Relaxed structures: MnSnO4

In MnSnO4, every Sn atom was replaced by Si, Ge or Pb. Each began in the structure of MnSnO4, and the atoms and the lattice relaxed within its symmetry.

MnSnO4 (Cmmm), spin-polarized, relaxed in PBE (VASP):
{"group": "Cmmm", "cell": {"a": 6.509, "b": 6.614, "c": 3.085}, "sites": [["Mn", "2a", 0, 0, 0], ["O", "4g", 0.2071, 0.5, 0], ["O", "4j", 0, 0.1799, 0.5], ["Sn", "2c", 0, 0.5, 0.5]]}

MnPbO4 (Cmmm), spin-polarized, relaxed in PBE (VASP):
{"group": "Cmmm", "cell": {"a": 6.697, "b": 6.819, "c": 3.169}, "sites": [["Mn", "2a", 0, 0, 0], ["O", "4g", 0.2167, 0.5, 0], ["O", "4j", 0, 0.1711, 0.5], ["Pb", "2c", 0, 0.5, 0.5]]}

MnPbO4 (Cmmm), held on the lattice of MnSnO4, spin-polarized, relaxed in PBE (VASP):
{"group": "Cmmm", "cell": {"a": 6.509, "b": 6.614, "c": 3.085}, "sites": [["Mn", "2a", 0, 0, 0], ["O", "4g", 0.2176, 0.5, 0], ["O", "4j", 0, 0.174, 0.5], ["Pb", "2c", 0, 0.5, 0.5]]}
